Relaxed structures: LaCuO3

The amount of Mg in LaCuO3 was varied, by putting it in place of one La atom in cells of 40 and 20 atoms. In each cell the atoms and the lattice relaxed.

LaCuO3 (R-3c), relaxed in HISS+SOC:
{"group": "R-3c", "cell": {"a": 5.455, "c": 13.12}, "sites": [["Cu", "6b", 0, 0, 0], ["La", "6a", 0, 0, 0.25], ["O", "18e", 0, 0.4543, 0.25]]}

Mg substituting for La in LaCuO3 (R-3c), 12.5% Mg, relaxed in r2SCAN:
{"group": "R3", "cell": {"a": 10.895, "c": 13.19}, "sites": [["Cu", "3a", 0, 0, 0.5006], ["Cu", "3a", 0, 0, 0.9967], ["Cu", "9b", 0.0063, 0.5033, 0.9995], ["Cu", "9b", 0.1697, 0.34, 0.8335], ["La", "3a", 0, 0, 0.7497], ["La", "9b", 0.0008, 0.4997, 0.251], ["La", "9b", 0.1697, 0.3429, 0.0814], ["Mg", "3a", 0, 0, 0.2041], ["O", "9b", 0.0023, 0.7988, 0.2472], ["O", "9b", 0.0035, 0.7245, 0.7469], ["O", "9b", 0.0561, 0.3872, 0.9189], ["O", "9b", 0.0586, 0.8892, 0.9147], ["O", "9b", 0.0687, 0.1752, 0.4274], ["O", "9b", 0.1064, 0.4395, 0.4171], ["O", "9b", 0.1622, 0.0515, 0.0836], ["O", "9b", 0.1693, 0.1061, 0.5849]]}

Mg substituting for La in LaCuO3 (R-3c), 12.5% Mg, relaxed in PBEsol:
{"group": "R3", "cell": {"a": 10.861, "c": 13.075}, "sites": [["Cu", "3a", 0, 0, 0.5004], ["Cu", "3a", 0, 0, 0.9963], ["Cu", "9b", 0.0064, 0.5036, 0.9994], ["Cu", "9b", 0.1699, 0.34, 0.8333], ["La", "3a", 0, 0, 0.7495], ["La", "9b", 0.0005, 0.4997, 0.2512], ["La", "9b", 0.1692, 0.3427, 0.0816], ["Mg", "3a", 0, 0, 0.206], ["O", "9b", 0.0019, 0.8012, 0.2476], ["O", "9b", 0.0035, 0.7228, 0.747], ["O", "9b", 0.0547, 0.386, 0.9187], ["O", "9b", 0.0574, 0.8879, 0.9144], ["O", "9b", 0.0676, 0.1762, 0.4284], ["O", "9b", 0.1079, 0.4411, 0.4168], ["O", "9b", 0.1629, 0.0503, 0.0827], ["O", "9b", 0.1694, 0.1078, 0.5849]]}

Mg substituting for La in LaCuO3 (R-3c), 12.5% Mg, relaxed in r2SCAN+SOC:
{"group": "R3", "cell": {"a": 10.893, "c": 13.191}, "sites": [["Cu", "3a", 0, 0, 0.5008], ["Cu", "3a", 0, 0, 0.9969], ["Cu", "9b", 0.0063, 0.5033, 0.9996], ["Cu", "9b", 0.1697, 0.34, 0.8335], ["La", "3a", 0, 0, 0.7499], ["La", "9b", 0.0009, 0.4997, 0.2511], ["La", "9b", 0.1699, 0.3433, 0.0814], ["Mg", "3a", 0, 0, 0.2041], ["O", "9b", 0.0021, 0.7986, 0.2474], ["O", "9b", 0.0037, 0.7247, 0.747], ["O", "9b", 0.0561, 0.3872, 0.9191], ["O", "9b", 0.0585, 0.8892, 0.9148], ["O", "9b", 0.0689, 0.1752, 0.4275], ["O", "9b", 0.1063, 0.4395, 0.4172], ["O", "9b", 0.1621, 0.0513, 0.0838], ["O", "9b", 0.1694, 0.106, 0.585]]}

Mg substituting for La in LaCuO3 (R-3c), 12.5% Mg, relaxed in HSE06:
{"group": "R3", "cell": {"a": 10.886, "c": 13.164}, "sites": [["Cu", "3a", 0, 0, 0.5013], ["Cu", "3a", 0, 0, 0.9966], ["Cu", "9b", 0.0057, 0.5032, 0.9999], ["Cu", "9b", 0.1695, 0.34, 0.8335], ["La", "3a", 0, 0, 0.7509], ["La", "9b", 0.0016, 0.5, 0.2514], ["La", "9b", 0.1703, 0.3441, 0.081], ["Mg", "3a", 0, 0, 0.2027], ["O", "9b", 0.0005, 0.2259, 0.7513], ["O", "9b", 0.0014, 0.7982, 0.2468], ["O", "9b", 0.0042, 0.7236, 0.7466], ["O", "9b", 0.0559, 0.3865, 0.9198], ["O", "9b", 0.0568, 0.8875, 0.9145], ["O", "9b", 0.0693, 0.1763, 0.4275], ["O", "9b", 0.1623, 0.05, 0.0835], ["O", "9b", 0.1705, 0.1068, 0.5849]]}

Mg substituting for La in LaCuO3 (R-3c), 25% Mg, relaxed in r2SCAN:
20
Lattice="-2.6928 -4.6641 0 5.3856 0 0 -2.6928 -1.5547 8.8014" pbc="T T T"
Cu 2.678 -4.657 0.052
O 2.958 -3.028 1.029
O 1.256 -1.051 1.029
O 3.819 -0.565 1.029
La -0.015 -3.103 1.216
Cu 2.678 -1.548 2.23
O -0.606 -4.673 3.311
O 1.64 -2.83 3.311
O -1.079 -1.806 3.311
Mg -2.708 -4.657 3.812
Cu -0.015 -3.103 4.349
O 1.213 -4.112 5.465
O -1.503 -3.662 5.465
O 0.245 -1.534 5.465
La 2.678 -1.548 5.453
Cu -2.708 -4.657 6.619
O -3.958 -5.625 7.699
O -1.245 -5.256 7.699
O -2.921 -3.091 7.699
La -0.015 -3.103 7.731

Mg substituting for La in LaCuO3 (R-3c), 25% Mg, relaxed in PBEsol:
20
Lattice="-2.6865 -4.6532 0 5.373 0 0 -2.6865 -1.5511 8.724" pbc="T T T"
Cu 2.671 -4.646 0.063
O 2.969 -3.012 1.014
O 1.252 -1.068 1.014
O 3.794 -0.553 1.014
La -0.015 -3.095 1.195
Cu 2.671 -1.544 2.216
O -0.611 -4.662 3.28
O 1.64 -2.829 3.28
O -1.073 -1.796 3.28
Mg -2.702 -4.646 3.764
Cu -0.015 -3.095 4.309
O 1.2 -4.11 5.424
O -1.501 -3.64 5.424
O 0.256 -1.536 5.424
La 2.671 -1.544 5.412
Cu -2.702 -4.646 6.564
O -3.944 -5.625 7.635
O -1.233 -5.233 7.635
O -2.927 -3.081 7.635
La -0.015 -3.095 7.655

Mg substituting for La in LaCuO3 (R-3c), 25% Mg, relaxed in r2SCAN+SOC:
20
Lattice="-2.6925 -4.6636 0 5.3851 0 0 -2.6925 -1.5545 8.8002" pbc="T T T"
Cu 2.677 -4.657 0.051
O 2.958 -3.028 1.029
O 1.255 -1.05 1.029
O 3.819 -0.565 1.029
La -0.015 -3.102 1.217
Cu 2.677 -1.548 2.229
O -0.606 -4.672 3.311
O 1.64 -2.829 3.311
O -1.079 -1.806 3.311
Mg -2.708 -4.657 3.811
Cu -0.015 -3.102 4.349
O 1.214 -4.112 5.464
O -1.504 -3.661 5.464
O 0.245 -1.533 5.464
La 2.677 -1.548 5.452
Cu -2.708 -4.657 6.618
O -3.957 -5.625 7.698
O -1.245 -5.255 7.698
O -2.921 -3.091 7.698
La -0.015 -3.102 7.731

Mg substituting for La in LaCuO3 (R-3c), 25% Mg, relaxed in HSE06:
20
Lattice="-2.6893 -4.658 0 5.3786 0 0 -2.6893 -1.5527 8.7904" pbc="T T T"
Cu 2.674 -4.651 0.039
O 2.962 -3.023 1.024
O 1.251 -1.056 1.024
O 3.81 -0.558 1.024
La -0.015 -3.099 1.224
Cu 2.674 -1.546 2.22
O -0.6 -4.668 3.311
O 1.637 -2.821 3.311
O -1.082 -1.807 3.311
Mg -2.704 -4.651 3.807
Cu -0.015 -3.099 4.349
La 2.674 -1.546 5.438
O 1.209 -4.113 5.461
O -1.505 -3.651 5.461
O 0.252 -1.532 5.461
Cu -2.704 -4.651 6.609
O -3.946 -5.628 7.689
O -1.238 -5.238 7.689
O -2.929 -3.088 7.689
La -0.015 -3.099 7.731

Mg substituting for La in LaCuO3 (R-3c), 25% Mg, relaxed in HISS+SOC:
20
Lattice="-2.6753 -4.6338 0 5.3506 0 0 -2.6753 -1.5446 8.7672" pbc="T T T"
Cu 2.66 -4.627 0.035
O 2.919 -3.014 1.028
O 1.253 -1.023 1.028
O 3.81 -0.576 1.028
La -0.015 -3.082 1.222
Cu 2.66 -1.538 2.212
O -0.578 -4.644 3.303
O 1.619 -2.789 3.303
O -1.086 -1.814 3.303
Mg -2.69 -4.627 3.78
Cu -0.015 -3.082 4.339
O 1.212 -4.072 5.449
O -1.485 -3.651 5.449
O 0.228 -1.525 5.449
La 2.66 -1.538 5.419
Cu -2.69 -4.627 6.588
O -3.936 -5.576 7.67
O -1.246 -5.231 7.67
O -2.889 -3.074 7.67
La -0.015 -3.082 7.706
